Relaxed structures: CsW3O9

One point defect at a time was put into CsW3O9: O vacancy (4-fold site); W vacancy. The perfect cell has 26 atoms. Its lattice was held, and the atoms relaxed.

CsW3O9 (P6/mmm), relaxed in PBEsol (VASP):
{"group": "P6/mmm", "cell": {"a": 7.423, "c": 3.826}, "sites": [["Cs", "1a", 0, 0, 0], ["O", "3f", 0, 0.5, 0], ["O", "6m", 0.212, 0.4239, 0.5], ["W", "3g", 0, 0.5, 0.5]]}

A neutral O vacancy (4-fold site) in CsW3O9 (P6/mmm), 26-atom cell, relaxed in PBEsol (VASP):
25
Lattice="7.4235 0 0 -3.7117 6.4289 0 0 0 7.653" pbc="T T T"
O 2.006 3.159 0.048
O 5.418 3.159 0.048
O 2.318 1.272 1.913
O 5.106 1.272 1.913
W 2.341 3.17 1.913
W 5.082 3.17 1.913
O 3.712 4.525 1.913
O -1.322 4.929 1.913
O 1.322 4.929 1.913
W 0 6.206 1.913
O 2.006 3.159 3.778
O 5.418 3.159 3.778
O 0 6.364 3.832
Cs 0 0.168 3.877
W 3.712 0.001 5.74
O 2.354 1.346 5.74
O 5.07 1.346 5.74
O 0 2.758 5.74
W 1.872 3.217 5.74
W 5.551 3.217 5.74
O 3.712 3.724 5.74
O -1.347 5.035 5.74
O 1.347 5.035 5.74
Cs 0 0.168 7.603
O 0 6.364 7.648

A neutral W vacancy in CsW3O9 (P6/mmm), 26-atom cell, relaxed in PBEsol (VASP):
{"group": "Cmmm", "cell": {"a": 7.423, "b": 12.858, "c": 7.653}, "sites": [["Cs", "4k", 0, 0, 0.2592], ["O", "4i", 0, 0.268, 0], ["O", "4j", 0, 0.2131, 0.5], ["O", "4l", 0, 0.5, 0.2615], ["O", "8m", 0.25, 0.25, 0.2538], ["O", "8p", 0.2162, 0.1076, 0], ["O", "8q", 0.1839, 0.3926, 0.5], ["W", "2c", 0, 0.5, 0.5], ["W", "4e", 0.25, 0.25, 0], ["W", "4f", 0.25, 0.25, 0.5]]}
